Relaxed structures: WN

In WN, every W atom was replaced by Ti or Nb. Each began in the structure of WN, and the atoms and the lattice relaxed within its symmetry.

WN (Cm), relaxed in AM05 (VASP):
{"group": "Cm", "cell": {"a": 7.117, "b": 2.894, "c": 4.233, "beta": 101.65}, "sites": [["N", "2a", 0.0587, 0, 0.5251], ["N", "2a", 0.226, 0.5, 0.1039], ["W", "2a", 0.0003, 0, 0.0009], ["W", "2a", 0.346, 0, 0.4521]]}

TiN (Cm), unstable to distortion according to a learned potential, relaxed in r2SCAN (our DFT code):
{"group": "Cm", "cell": {"a": 7.126, "b": 2.953, "c": 4.014, "beta": 90.48}, "sites": [["N", "2a", 0.0227, 0, 0.5273], ["N", "2a", 0.2492, 0.5, 0.0839], ["Ti", "2a", 0.0423, 0, 0.0159], ["Ti", "2a", 0.317, 0, 0.4551]]}

TiN (Cm), unstable to distortion according to a learned potential, relaxed in PBEsol (our DFT code):
{"group": "Cm", "cell": {"a": 7.117, "b": 2.919, "c": 3.964, "beta": 90.62}, "sites": [["N", "2a", 0.0234, 0, 0.5236], ["N", "2a", 0.2495, 0.5, 0.0795], ["Ti", "2a", 0.0424, 0, 0.0148], ["Ti", "2a", 0.3159, 0, 0.4641]]}

TiN (Cm), unstable to distortion according to a learned potential, relaxed in AM05 (VASP):
{"group": "Cm", "cell": {"a": 7.127, "b": 2.92, "c": 3.965, "beta": 90.64}, "sites": [["N", "2a", 0.0234, 0, 0.5234], ["N", "2a", 0.2494, 0.5, 0.0795], ["Ti", "2a", 0.0424, 0, 0.015], ["Ti", "2a", 0.3159, 0, 0.4642]]}

NbN (Cm), relaxed in r2SCAN (our DFT code):
{"group": "Cm", "cell": {"a": 7.082, "b": 3.035, "c": 4.455, "beta": 93.47}, "sites": [["N", "2a", 0.0319, 0, 0.5137], ["N", "2a", 0.2455, 0.5, 0.1166], ["Nb", "2a", 0.0252, 0, 0.0006], ["Nb", "2a", 0.3285, 0, 0.4512]]}

NbN (Cm), relaxed in PBEsol (our DFT code):
{"group": "Cm", "cell": {"a": 7.073, "b": 3.007, "c": 4.398, "beta": 93.03}, "sites": [["N", "2a", 0.0316, 0, 0.5118], ["N", "2a", 0.2459, 0.5, 0.1155], ["Nb", "2a", 0.027, 0, 0.001], ["Nb", "2a", 0.3266, 0, 0.4537]]}

NbN (Cm), relaxed in AM05 (VASP):
{"group": "Cm", "cell": {"a": 7.118, "b": 3.017, "c": 4.414, "beta": 93.09}, "sites": [["N", "2a", 0.0318, 0, 0.5119], ["N", "2a", 0.246, 0.5, 0.115], ["Nb", "2a", 0.0267, 0, 0.0007], ["Nb", "2a", 0.3266, 0, 0.4545]]}

NbN (Cm), held on the lattice of WN, relaxed in r2SCAN (our DFT code):
{"group": "Cm", "cell": {"a": 7.151, "b": 2.916, "c": 4.267, "beta": 101.79}, "sites": [["N", "2a", 0.0484, 0, 0.521], ["N", "2a", 0.2366, 0.5, 0.1071], ["Nb", "2a", 0.0112, 0, 0.002], ["Nb", "2a", 0.335, 0, 0.452]]}

NbN (Cm), held on the lattice of WN, relaxed in PBEsol (our DFT code):
{"group": "Cm", "cell": {"a": 7.117, "b": 2.903, "c": 4.249, "beta": 101.55}, "sites": [["N", "2a", 0.0487, 0, 0.5205], ["N", "2a", 0.2361, 0.5, 0.1065], ["Nb", "2a", 0.0117, 0, 0.0019], ["Nb", "2a", 0.3346, 0, 0.4532]]}

NbN (Cm), held on the lattice of WN, relaxed in AM05 (VASP):
{"group": "Cm", "cell": {"a": 7.117, "b": 2.894, "c": 4.233, "beta": 101.66}, "sites": [["N", "2a", 0.0497, 0, 0.5217], ["N", "2a", 0.2358, 0.5, 0.1038], ["Nb", "2a", 0.0111, 0, 0.0016], ["Nb", "2a", 0.3344, 0, 0.455]]}
